Relaxed structures: Ta2Nb2Mn

In Ta2Nb2Mn, one Ta atom in 10 was replaced by Sc, Ti or W. All runs used one cell of 25 atoms, in which the atoms and the lattice relaxed.

Ta2Nb2Mn (I4/mmm), relaxed in PBEsol:
{"group": "I4/mmm", "cell": {"a": 3.151, "c": 16.147}, "sites": [["Mn", "2a", 0, 0, 0], ["Nb", "4e", 0, 0, 0.1994], ["Ta", "4e", 0, 0, 0.4082]]}

Sc substituting for Ta in Ta2Nb2Mn (I4/mmm), 1 in 10, relaxed in r2SCAN:
{"group": "I4", "cell": {"a": 7.097, "c": 16.411}, "sites": [["Mn", "2a", 0, 0, 0.4008], ["Mn", "8c", 0.1034, 0.693, 0.8984], ["Nb", "2a", 0, 0, 0.2024], ["Nb", "2a", 0, 0, 0.5999], ["Nb", "8c", 0.0994, 0.6984, 0.1003], ["Nb", "8c", 0.1018, 0.7001, 0.7009], ["Sc", "2a", 0, 0, 0.9881], ["Ta", "2a", 0, 0, 0.8083], ["Ta", "8c", 0.0979, 0.7002, 0.4911], ["Ta", "8c", 0.0996, 0.6992, 0.3094]]}

Sc substituting for Ta in Ta2Nb2Mn (I4/mmm), 1 in 10, relaxed in PBEsol:
{"group": "I4", "cell": {"a": 7.056, "c": 16.183}, "sites": [["Mn", "2a", 0, 0, 0.6007], ["Mn", "8c", 0.1034, 0.693, 0.0984], ["Nb", "2a", 0, 0, 0.402], ["Nb", "2a", 0, 0, 0.8001], ["Nb", "8c", 0.0997, 0.6984, 0.3003], ["Nb", "8c", 0.1015, 0.7001, 0.9008], ["Sc", "2a", 0, 0, 0.189], ["Ta", "2a", 0, 0, 0.008], ["Ta", "8c", 0.0986, 0.7003, 0.6919], ["Ta", "8c", 0.0998, 0.6993, 0.5086]]}

Ti substituting for Ta in Ta2Nb2Mn (I4/mmm), 1 in 10, relaxed in r2SCAN:
{"group": "I4", "cell": {"a": 7.07, "c": 16.371}, "sites": [["Mn", "2a", 0, 0, 0.4005], ["Mn", "8c", 0.1006, 0.6992, 0.8999], ["Nb", "2a", 0, 0, 0.2017], ["Nb", "2a", 0, 0, 0.5995], ["Nb", "8c", 0.0987, 0.7014, 0.0988], ["Nb", "8c", 0.1007, 0.7002, 0.7007], ["Ta", "2a", 0, 0, 0.81], ["Ta", "8c", 0.0998, 0.6995, 0.3093], ["Ta", "8c", 0.1008, 0.6994, 0.4911], ["Ti", "2a", 0, 0, 0.9892]]}

Ti substituting for Ta in Ta2Nb2Mn (I4/mmm), 1 in 10, relaxed in PBEsol:
{"group": "I4", "cell": {"a": 7.031, "c": 16.146}, "sites": [["Mn", "2a", 0, 0, 0.4004], ["Mn", "8c", 0.1005, 0.6995, 0.8999], ["Nb", "2a", 0, 0, 0.2013], ["Nb", "2a", 0, 0, 0.5996], ["Nb", "8c", 0.0989, 0.7013, 0.0988], ["Nb", "8c", 0.1005, 0.7001, 0.7006], ["Ta", "2a", 0, 0, 0.8095], ["Ta", "8c", 0.0999, 0.6996, 0.3085], ["Ta", "8c", 0.1009, 0.6994, 0.4918], ["Ti", "2a", 0, 0, 0.9905]]}

W substituting for Ta in Ta2Nb2Mn (I4/mmm), 1 in 10, relaxed in r2SCAN:
{"group": "I4", "cell": {"a": 7.078, "c": 16.306}, "sites": [["Mn", "2a", 0, 0, 0.4], ["Mn", "8c", 0.0988, 0.7026, 0.9009], ["Nb", "2a", 0, 0, 0.2005], ["Nb", "2a", 0, 0, 0.599], ["Nb", "8c", 0.0994, 0.7022, 0.0982], ["Nb", "8c", 0.0994, 0.7002, 0.7006], ["Ta", "2a", 0, 0, 0.8101], ["Ta", "8c", 0.1, 0.6999, 0.4909], ["Ta", "8c", 0.1, 0.7, 0.3087], ["W", "2a", 0, 0, 0.9932]]}

W substituting for Ta in Ta2Nb2Mn (I4/mmm), 1 in 10, relaxed in PBEsol:
{"group": "I4", "cell": {"a": 7.041, "c": 16.088}, "sites": [["Mn", "2a", 0, 0, 0.3999], ["Mn", "8c", 0.0988, 0.7026, 0.9008], ["Nb", "2a", 0, 0, 0.2001], ["Nb", "2a", 0, 0, 0.5992], ["Nb", "8c", 0.0994, 0.7001, 0.7004], ["Nb", "8c", 0.0995, 0.7018, 0.0985], ["Ta", "2a", 0, 0, 0.8092], ["Ta", "8c", 0.1002, 0.7001, 0.3079], ["Ta", "8c", 0.1002, 0.6998, 0.4917], ["W", "2a", 0, 0, 0.9937]]}
